Mg3Rh2Cu (Cmmm)

This crystal was built from Mg3Ir2Cu (Cmmm) by replacing Ir by Au, then replacing Au by Rh.

How was it computed?
r2SCAN: meta-GGA DFT (our DFT code), gave the structure
HSE06: hybrid DFT (our DFT code), relaxed for itself
PBEsol: plane-wave DFT (our DFT code), relaxed for itself
PET-OMat-S: machine-learned potential, relaxed for itself

Computing times, on virtual CPUs of a shared AMD EPYC server
Method | k-points | One run
r2SCAN (our DFT code) | 8×8×11 | 59 s on 1 CPU
r2SCAN (VASP) | 8×8×11 | not given
PBEsol (our DFT code) | 8×8×11 | 35 s on 1 CPU
v2-sregTM (VASP) | 8×8×11 | not given
r2SCAN+rVV10 (our DFT code) | 8×8×11 | 33 s on 1 CPU
HSEsol (our DFT code) | 7×7×9 | 40 s on 6 CPUs
HSE06 (our DFT code) | 7×7×9 | 32 s on 6 CPUs
PET-OMat-S | n/a | under 1 s on 1 CPU
PBEsol+DMFT (w2dynamics) | 10×8×8 | not given
One run is the wall time to compute the 6-atom cell from scratch, at fixed geometry with those k-points, plus any analysis of its bands, orbitals and charges, which differs between methods. DMFT's k-points and times are for primitive cells, which can have fewer atoms, and one run covers its bands and all the iterations of its loop.

HSE06 tends to make a metal's bands too wide and its moments too large, so a GGA is often nearer to measurement. The density of states is a broadened average over interpolated bands, and can be 20% or more from the value at the Fermi level itself.

Where are the atoms?
The crystal is orthorhombic (Cmmm). Its primitive cell in extended XYZ format, in Å:
6
Lattice="2.148 -6.4541 0 2.148 6.4541 0 0 0 3.1978" pbc="T T T"
Mg 0 0 0
Mg 2.148 -2.22 0
Mg 2.148 2.22 0
Cu 2.148 0 1.599
Rh 2.148 -4.393 1.599
Rh 2.148 4.393 1.599

What does the calculation predict?
Formation energy (eV/atom): r2SCAN gives −0.400, HSE06 gives −0.526, PBEsol gives −0.340, PET-OMat-S gives −0.397
Volume per atom (Å³): r2SCAN gives 14.78, HSE06 gives 14.87, PBEsol gives 14.66, PET-OMat-S gives 15.18
Bulk modulus (GPa): HSE06 gives 106, PBEsol gives 110, PET-OMat-S gives 100
Density of states at E_F (states/eV per atom): r2SCAN gives 0.21, HSE06 gives 0.17, PBEsol gives 0.23
Shear modulus (GPa): HSE06 gives 58, PBEsol gives 58, PET-OMat-S gives 54
Debye temperature from elasticity (K): HSE06 gives 405, PBEsol gives 406, PET-OMat-S gives 393
Highest phonon at Γ (cm⁻¹): r2SCAN gives 339, HSE06 gives 332, PBEsol gives 339, PET-OMat-S gives 331

It has no band gap in r2SCAN. It has none in HSEsol or HSE06 either. Dynamical mean-field theory (PBEsol+DMFT in w2dynamics; U = 4.5 eV and J = 0.67 eV on Rh d) describes the paramagnet at 600 K. Such results depend on U and J. The paramagnet is a Fermi liquid. It has a mass enhancement of 1.0 and no large unscreened d moment.

What is known of its stability?
At 0 K, r2SCAN finds no imaginary vibration at the zone centre.